Relaxed structures: BaFeO3

In BaFeO3, one Fe atom in 6 (site 2 of 2) was replaced by As or Cd. All runs used one cell of 30 atoms, in which the atoms and the lattice relaxed.

As substituting for Fe (site 2 of 2) in BaFeO3 (P63/mmc), 1 in 6, spin-polarized, relaxed in r2SCAN:
30
Lattice="5.6408 0 0 -2.8204 4.8851 0 0 0 13.709" pbc="T T T"
Fe 0 0 0.011
O 1.458 0.842 1.141
O 4.183 0.842 1.141
O 2.82 3.202 1.141
Ba 0 3.257 1.232
Fe 2.82 1.628 2.131
Ba 0 0 3.399
O 2.82 0.221 3.427
O 1.601 2.332 3.427
O 4.039 2.332 3.427
Fe 2.82 1.628 4.683
Ba 0 3.257 5.58
O 1.447 0.835 5.715
O 4.194 0.835 5.715
O 2.82 3.214 5.715
Fe 0 0 6.75
O 0 1.716 8.043
O -1.335 4.027 8.043
O 1.335 4.027 8.043
Ba 2.82 1.628 8.062
As 0 3.257 8.994
Ba 0 0 10.297
O -1.218 2.554 10.281
O 1.218 2.554 10.281
O 0 4.663 10.281
Fe 0 3.257 11.61
Ba 2.82 1.628 12.47
O 0 1.686 12.58
O -1.36 4.042 12.58
O 1.36 4.042 12.58

As substituting for Fe (site 2 of 2) in BaFeO3 (P63/mmc), 1 in 6, spin-polarized, relaxed in PBEsol:
30
Lattice="5.5937 0 0 -2.7969 4.8443 0 0 0 13.6162" pbc="T T T"
Fe 0 0 0.026
O 1.435 0.829 1.123
O 4.158 0.829 1.123
O 2.797 3.187 1.123
Ba 0 3.23 1.237
Fe 2.797 1.615 2.118
Ba 0 0 3.375
O 2.797 0.191 3.398
O 1.564 2.327 3.398
O 4.03 2.327 3.398
Fe 2.797 1.615 4.642
Ba 0 3.23 5.54
O 1.432 0.827 5.675
O 4.162 0.827 5.675
O 2.797 3.191 5.675
Fe 0 0 6.705
Ba 2.797 1.615 7.996
O 0 1.684 7.974
O -1.338 4.002 7.974
O 1.338 4.002 7.974
As 0 3.23 8.939
Ba 0 0 10.229
O -1.224 2.523 10.217
O 1.224 2.523 10.217
O 0 4.643 10.217
Fe 0 3.23 11.55
Ba 2.797 1.615 12.394
O 0 1.666 12.508
O -1.354 4.011 12.508
O 1.354 4.011 12.508

As substituting for Fe (site 2 of 2) in BaFeO3 (P63/mmc), 1 in 6, spin-polarized, relaxed in r2SCAN+rVV10:
30
Lattice="5.6176 0 0 -2.8088 4.865 0 0 0 13.6567" pbc="T T T"
Fe 0 0 0.013
O 1.45 0.837 1.134
O 4.167 0.837 1.134
O 2.809 3.19 1.134
Ba 0 3.243 1.235
Fe 2.809 1.622 2.122
Ba 0 0 3.389
O 2.809 0.211 3.413
O 1.587 2.327 3.413
O 4.03 2.327 3.413
Fe 2.809 1.622 4.667
Ba 0 3.243 5.553
O 1.441 0.832 5.694
O 4.176 0.832 5.694
O 2.809 3.201 5.694
Fe 0 0 6.734
Ba 2.809 1.622 8.035
O 0 1.705 8.008
O -1.333 4.013 8.008
O 1.333 4.013 8.008
As 0 3.243 8.959
O -1.218 2.54 10.24
O 1.218 2.54 10.24
O 0 4.65 10.24
Ba 0 0 10.26
Fe 0 3.243 11.568
Ba 2.809 1.622 12.419
O 0 1.678 12.533
O -1.355 4.026 12.533
O 1.355 4.026 12.533

Cd substituting for Fe (site 2 of 2) in BaFeO3 (P63/mmc), 1 in 6, spin-polarized, relaxed in r2SCAN:
30
Lattice="5.6721 0 0 -2.8361 4.9122 0 0 0 14.2061" pbc="T T T"
O 1.482 0.856 1.266
O 4.19 0.856 1.266
O 2.836 3.201 1.266
Ba 0 3.275 1.282
Fe 2.836 1.637 2.204
Ba 0 0 3.507
O 2.836 0.218 3.513
O 1.607 2.347 3.513
O 4.065 2.347 3.513
Fe 2.836 1.637 4.803
Ba 0 3.275 5.701
O 1.483 0.856 5.771
O 4.19 0.856 5.771
O 2.836 3.2 5.771
Fe 0 0 7.051
O 0 1.536 7.992
O -1.506 4.144 7.992
O 1.506 4.144 7.992
Ba 2.836 1.637 8.135
Cd 0 3.275 9.281
Ba 0 0 10.805
O -1.29 2.53 10.999
O 1.29 2.53 10.999
O 0 4.765 10.999
Fe 0 3.275 12.04
Ba 2.836 1.637 13.048
O 0 1.662 13.181
O -1.397 4.081 13.181
O 1.397 4.081 13.181
Fe 0 0 14.17

Cd substituting for Fe (site 2 of 2) in BaFeO3 (P63/mmc), 1 in 6, spin-polarized, relaxed in PBEsol:
30
Lattice="5.5949 0 0 -2.7974 4.8453 0 0 0 14.0425" pbc="T T T"
Fe 0 0 0.007
O 1.443 0.833 1.24
O 4.152 0.833 1.24
Ba 0 3.23 1.245
O 2.797 3.18 1.24
Fe 2.797 1.615 2.188
Ba 0 0 3.474
O 2.797 0.206 3.507
O 1.577 2.32 3.507
O 4.018 2.32 3.507
Fe 2.797 1.615 4.747
Ba 0 3.23 5.636
O 1.422 0.821 5.735
O 4.173 0.821 5.735
O 2.797 3.204 5.735
Fe 0 0 6.915
O 0 1.489 7.877
O -1.508 4.101 7.877
O 1.508 4.101 7.877
Ba 2.797 1.615 8.056
Cd 0 3.23 9.176
Ba 0 0 10.703
O -1.295 2.482 10.842
O 1.295 2.482 10.842
O 0 4.726 10.842
Fe 0 3.23 11.905
Ba 2.797 1.615 12.884
O 0 1.637 13.026
O -1.38 4.027 13.026
O 1.38 4.027 13.026

Cd substituting for Fe (site 2 of 2) in BaFeO3 (P63/mmc), 1 in 6, spin-polarized, relaxed in r2SCAN+rVV10:
30
Lattice="5.6467 0 0 -2.8233 4.8902 0 0 0 14.1215" pbc="T T T"
O 1.472 0.85 1.252
O 4.175 0.85 1.252
O 2.823 3.191 1.252
Ba 0 3.26 1.279
Fe 2.823 1.63 2.193
Ba 0 0 3.487
O 2.823 0.21 3.491
O 1.594 2.34 3.491
O 4.053 2.34 3.491
Fe 2.823 1.63 4.783
O 1.47 0.849 5.745
O 4.177 0.849 5.745
O 2.823 3.193 5.745
Ba 0 3.26 5.673
Fe 0 0 6.999
O 0 1.527 7.949
O -1.501 4.127 7.949
O 1.501 4.127 7.949
Ba 2.823 1.63 8.133
Cd 0 3.26 9.224
Ba 0 0 10.722
O -1.294 2.513 10.92
O 1.294 2.513 10.92
O 0 4.754 10.92
Fe 0 3.26 11.966
Ba 2.823 1.63 12.965
O 0 1.656 13.098
O -1.389 4.062 13.098
O 1.389 4.062 13.098
Fe 0 0 14.09
